Crystal record: Nd4MnCd (F-43m)

The starting structure is that of Dy4CoCd (F-43m), with Dy replaced by Nd, and Co replaced by Mn.

VASP relaxed the atoms and the lattice in PBE, with PBE PAW potentials (Mn_pv, Cd, Nd_3), a 520 eV cutoff, Gaussian smearing of 0.1 eV and 3×3×3 k-points along the computed cell's own vectors. The spins are collinear and spin–orbit coupling is left out, so no moment has an orbital part. An atom's moment is the part within a sphere round it, so the atoms' moments needn't add up to the cell's. In a test, such moments on V to Ni lay typically 0.2 to 0.4 μB from measured ordered moments. In a test, a search of spin orders like the one below ended with antiparallel spins for three in four known antiferromagnets, and with parallel ones for seven in eight ferromagnets.

Computing times, on virtual CPUs of a shared server
Method | k-points | Work | Runs | Total CPU time
PBE (VASP) | 3×3×3 | 1 cell of 24 atoms, relaxed | 5 | 3.4 h
A total includes any relaxation, mostly from another method's geometry, and further runs for band edges, spin states, other properties or references, whose cells and meshes can differ.

The 4f electrons of Nd are frozen in the core, as in Nd³⁺, so no computed moment includes theirs. By Hund's rules the free ion has 3.27 μB, from spin and orbit together, and a crystal's field can lower that. The PBE formation energy is against the pure elements, each relaxed by the same method, and has no fitted corrections. In a test on known compounds, such values lay typically 0.05 eV per atom from measured enthalpies, and over 0.18 in one case of ten. It doesn't show whether the crystal is stable against other compounds.

The crystal is cubic, F-43m (No. 216), with a = 14.073 Å. These and the sites are of the conventional cell, and the computed one has 24 atoms.

Element | Site | Position | Spin moment in PBE, without the 4f electrons of Nd (μB)
Mn | 16e | 0.1080, 0.1080, 0.8920 | 2.85
Cd | 16e | 0.1701, 0.1701, 0.3299 | 0.00
Nd | 16e | 0.1039, 0.1039, 0.1039 | −0.21
Nd | 24g | 0.0589, 1/4, 3/4 | −0.18
Nd | 24f | 0, 0, 0.3087 | −0.10

Net spin moment of the 24-atom cell, without the 4f electrons of Nd: PBE gives 6.87 μB
Formation energy: PBE gives −0.025 eV/atom
Volume: PBE gives 29.03 Å³ per atom

In PBE the state given has parallel spins, and no gap or one of under 0.1 eV. Its spins started with sizes of 4 μB on Mn. The crystal was first relaxed from a start with parallel spins, and two other patterns of signs were then tried at that geometry. The first state is the one given. The nearest other had antiparallel spins that don't cancel, with a net moment of 3.58 μB for this cell, and lay 73 meV per atom of Mn above it. An order that wasn't tried may lie lower. The relaxation kept the symmetry of the atoms and their starting spins. Any distortions of under 0.02 Å were then averaged out.